Computed properties of Zr2Ag2GaAl (P-6m2)

Zr2Ag2GaAl was derived from Zr2Pt2GaAl (P-6m2) by replacing Pt by Ag.

Structure relaxed by r2SCAN in our DFT code. Relaxed separately: PBEsol (our DFT code).

Computing times, on virtual CPUs of a shared AMD EPYC server
Method | k-points | One run
r2SCAN (our DFT code) | 10×10×7 | 48 s on 1 CPU
PBEsol (our DFT code) | 10×10×7 | 30 s on 1 CPU
LAK (VASP) | 10×10×7 | not given
HSE06 (our DFT code) | 8×8×6 | 61 s on 6 CPUs
HISS (our DFT code) | 8×8×6 | 43 s on 6 CPUs
One run is the wall time to compute the 6-atom cell from scratch, at fixed geometry with those k-points, plus any analysis of its bands, orbitals and charges, which differs between methods.

The plasma energy is the unscreened one, from the bands' slopes on the Fermi surface, which was sampled on a fine grid of its own, and not on the k-mesh. It is not the plasmon's energy, which is shifted by transitions between bands. Among metals that have been measured, Drude fits to optical data mostly come within 10% of such values for simple and noble metals. They are up to about 40% lower for transition metals and their compounds, and lower still for strongly correlated ones. The mean over directions is a root mean square, and can be far from the value in any one direction: here the values in the basal plane and along c differ by a factor of up to 1.9. The product ρλ of resistivity and mean free path follows from the Fermi surface alone, which was sampled on a fine grid of its own, and not on the k-mesh. It assumes one mean free path λ for all electrons, and gives neither ρ nor λ by itself. The smaller it is, the less resistivity a thin film's or wire's surfaces add. As a guide to real films it is rough: among metals that have been measured, fits to resistivity against thickness match it for some, and are larger for most, at times tenfold. The mean over directions is a harmonic one, and can be far from the value in any one direction: here the values in the basal plane and along c differ by a factor of up to 3.9.

Method | Formation energy (eV/atom) | Volume per atom (Å³) | Drude plasma energy (mean over directions), in eV | Resistivity times mean free path, ρλ (mean over directions), in 10⁻¹⁶ Ω m²
r2SCAN | −0.308 | 18.46 | 4.40 | 10.7
PBEsol | −0.337 | 17.94 | 4.46 | 10.4

It has no band gap in r2SCAN, and the states at the Fermi level are mainly Zr d. It has none in HSE06 or HISS either.

At 0 K, PBEsol finds an imaginary vibration in a supercell of 288 atoms, which may only come from too few k-points.

The crystal is hexagonal (P-6m2). Its primitive cell in POSCAR format:
Zr2Ag2GaAl
1.0
4.5223 0 0
-2.2611 3.9164 0
0 0 6.2551
Al Ga Zr Ag
1 1 2 2
Direct
0.6667 0.3333 0
0.3333 0.6667 0.5
0 0 0.2507
0 0 0.7493
0.3333 0.6667 0
0.6667 0.3333 0.5